Relaxed structures: LaIrAl2

Films of LaIrAl2 with (11-20) faces were cut to different thicknesses. Each has the bulk's composition, and bare surfaces. Indices refer to the conventional cell of the ordered crystal (R3m). The in-plane lattice was held at the bulk's, and all atoms relaxed.

LaIrAl2 (R3m), relaxed in PBEsol:
{"group": "R3m", "cell": {"a": 4.356, "c": 15.632}, "sites": [["Al", "3a", 0, 0, 0.1988], ["Al", "3a", 0, 0, 0.4684], ["Ir", "3a", 0, 0, 0.8154], ["La", "3a", 0, 0, 0.9999]]}

The (11-20) surface of LaIrAl2 (R3m), 4.4 Å film, relaxed in r2SCAN:
8
Lattice="7.34 -0.0771 0 -2.0874 5.5188 0 0 0 15.178" pbc="T T F"
La 2.781 2.31 6.127
Al 5.796 3.876 6.234
Al 2.88 5.436 6.97
Ir 0.429 4.936 7.273
Ir 5.143 2.138 7.905
Al 0.254 2.715 8.208
Al 3.169 1.155 8.944
La -1.933 5.108 9.051

The (11-20) surface of LaIrAl2 (R3m), 4.4 Å film, relaxed in PBEsol:
8
Lattice="7.2424 0.0003 0 -2.0024 5.4283 0 0 0 15.178" pbc="T T F"
La 2.841 2.271 6.08
Al 5.664 3.966 6.245
Al 2.947 5.336 7.054
Ir 0.45 4.902 7.248
Ir 5.072 2.188 7.93
Al 0.327 2.622 8.124
Al 3.044 1.252 8.933
La -1.781 4.985 9.098

The (11-20) surface of LaIrAl2 (R3m), 6.5 Å film, relaxed in r2SCAN:
12
Lattice="7.34 -0.0771 0 -2.0874 5.5188 0 0 0 17.3561" pbc="T T F"
La 2.42 2.687 6.343
Al 4.83 0.565 6.523
Al 6.044 3.008 6.482
Ir 0.604 4.724 6.647
Al 3.261 0.483 8.678
Ir 5.278 1.984 8.678
Al 0.291 3.291 8.678
La -2.044 5.471 8.678
Ir 0.604 4.724 10.709
Al 4.83 0.565 10.833
Al 6.044 3.008 10.874
La 2.42 2.687 11.013

The (11-20) surface of LaIrAl2 (R3m), 6.5 Å film, relaxed in PBEsol:
12
Lattice="7.2424 0.0003 0 -2.0024 5.4283 0 0 0 17.3561" pbc="T T F"
La 2.446 2.656 6.382
Al 4.824 0.564 6.518
Al 5.936 3.08 6.468
Ir 0.631 4.686 6.653
Al 3.226 0.508 8.678
Ir 5.201 2.047 8.678
Al 0.328 3.228 8.678
La -1.958 5.386 8.678
Ir 0.631 4.686 10.703
Al 4.824 0.564 10.838
Al 5.936 3.08 10.888
La 2.446 2.656 10.974

The (11-20) surface of LaIrAl2 (R3m), 8.7 Å film, relaxed in r2SCAN:
16
Lattice="7.34 -0.0771 0 -2.0874 5.5188 0 0 0 19.5341" pbc="T T F"
La 2.393 2.705 6.385
Al 4.77 0.568 6.533
Al 6.09 2.959 6.488
Ir 0.583 4.708 6.67
La -2.032 5.497 8.538
Al 3.28 0.408 8.744
Ir 5.242 1.996 8.657
Al 0.281 3.314 8.755
Al 4.995 0.516 10.78
Al 5.906 3.129 10.791
Ir 0.529 4.794 10.877
La 2.682 2.699 10.996
Ir 5.297 1.91 12.864
Al 3.464 0.238 13.046
Al 0.056 3.366 13.001
La 5.019 5.426 13.149

The (11-20) surface of LaIrAl2 (R3m), 8.7 Å film, relaxed in PBEsol:
16
Lattice="7.2424 0.0003 0 -2.0024 5.4283 0 0 0 19.5341" pbc="T T F"
La 2.433 2.689 6.428
Al 4.741 0.558 6.536
Al 6.019 2.987 6.471
Ir 0.596 4.667 6.697
La -1.945 5.41 8.498
Ir 5.176 2.047 8.651
Al 3.207 0.48 8.755
Al 0.339 3.256 8.771
Al 4.961 0.542 10.763
Al 5.827 3.194 10.779
Ir 0.554 4.761 10.883
La 2.678 2.696 11.036
Ir 5.218 1.953 12.837
Al 0.119 3.272 12.998
Al 3.399 0.273 13.063
La 5.053 5.403 13.106

The (11-20) surface of LaIrAl2 (R3m), 10.9 Å film, relaxed in r2SCAN:
20
Lattice="7.34 -0.0771 0 -2.0874 5.5188 0 0 0 21.7121" pbc="T T F"
La 2.335 2.678 6.357
Al 4.771 0.58 6.527
Al 6.048 2.985 6.495
Ir 0.58 4.717 6.643
La -2.023 5.49 8.584
Al 3.318 0.361 8.733
Ir 5.256 1.969 8.679
Al 0.243 3.298 8.73
Al 4.987 0.564 10.856
La 2.685 2.773 10.856
Al 5.942 3.066 10.856
Ir 0.516 4.793 10.856
Al 3.318 0.361 12.979
Ir 5.256 1.969 13.033
Al 0.243 3.298 12.982
La -2.023 5.49 13.128
Ir 0.58 4.717 15.069
Al 4.771 0.58 15.185
Al 6.048 2.985 15.217
La 2.335 2.678 15.355

The (11-20) surface of LaIrAl2 (R3m), 10.9 Å film, relaxed in PBEsol:
20
Lattice="7.2424 0.0003 0 -2.0024 5.4283 0 0 0 21.7121" pbc="T T F"
La 2.392 2.651 6.421
Al 4.764 0.556 6.516
Al 5.948 3.037 6.473
Ir 0.599 4.669 6.666
La -1.944 5.408 8.571
Al 3.269 0.407 8.736
Ir 5.182 2.026 8.68
Al 0.28 3.239 8.735
Al 4.96 0.597 10.856
La 2.677 2.771 10.856
Al 5.858 3.138 10.856
Ir 0.559 4.748 10.856
Al 3.269 0.407 12.976
Ir 5.182 2.026 13.032
Al 0.28 3.239 12.977
La -1.944 5.408 13.141
Ir 0.599 4.669 15.046
Al 4.764 0.556 15.196
Al 5.948 3.037 15.239
La 2.392 2.651 15.291
